Relaxed structures: MgCdIn4O8

A uniaxial stress strained MgCdIn4O8 along [110]. Positive strain is tensile. The atoms and the rest of the lattice relaxed, so that the only stress is the imposed one.

MgCdIn4O8 (F-43m), -1% uniaxial strain along [110], relaxed in PBEsol (VASP):
{"group": "Imm2", "cell": {"a": 6.363, "b": 6.434, "c": 9.138}, "sites": [["Cd", "2a", 0, 0, 0.5015], ["In", "4c", 0.2484, 0, 0.1242], ["In", "4d", 0, 0.2487, 0.8757], ["Mg", "2b", 0, 0.5, 0.2494], ["O", "4c", 0.2259, 0.5, 0.8613], ["O", "4c", 0.238, 0, 0.8822], ["O", "4d", 0, 0.2382, 0.1175], ["O", "4d", 0, 0.2744, 0.6387]]}

MgCdIn4O8 (F-43m), -2% uniaxial strain along [110], relaxed in PBEsol (VASP):
{"group": "Imm2", "cell": {"a": 6.298, "b": 6.442, "c": 9.187}, "sites": [["Cd", "2a", 0, 0, 0.503], ["In", "4c", 0.2482, 0, 0.1241], ["In", "4d", 0, 0.2488, 0.8757], ["Mg", "2b", 0, 0.5, 0.2488], ["O", "4c", 0.2274, 0.5, 0.8603], ["O", "4c", 0.2389, 0, 0.8829], ["O", "4d", 0, 0.2395, 0.1165], ["O", "4d", 0, 0.2735, 0.6397]]}

MgCdIn4O8 (F-43m), -3% uniaxial strain along [110], relaxed in PBEsol (VASP):
{"group": "Imm2", "cell": {"a": 6.234, "b": 6.45, "c": 9.235}, "sites": [["Cd", "2a", 0, 0, 0.5044], ["In", "4c", 0.2481, 0, 0.124], ["In", "4d", 0, 0.249, 0.8757], ["Mg", "2b", 0, 0.5, 0.2482], ["O", "4c", 0.2288, 0.5, 0.8592], ["O", "4c", 0.2399, 0, 0.8836], ["O", "4d", 0, 0.2408, 0.1155], ["O", "4d", 0, 0.2724, 0.6406]]}

MgCdIn4O8 (F-43m), -3% uniaxial strain along [110], other dimensions held, relaxed in PBEsol (VASP):
{"group": "Imm2", "cell": {"a": 6.234, "b": 6.427, "c": 9.089}, "sites": [["Cd", "2a", 0, 0, 0.5044], ["In", "4c", 0.2479, 0, 0.1239], ["In", "4d", 0, 0.2489, 0.8758], ["Mg", "2b", 0, 0.5, 0.2482], ["O", "4c", 0.2278, 0.5, 0.8607], ["O", "4c", 0.2395, 0, 0.882], ["O", "4d", 0, 0.2405, 0.1172], ["O", "4d", 0, 0.2735, 0.639]]}
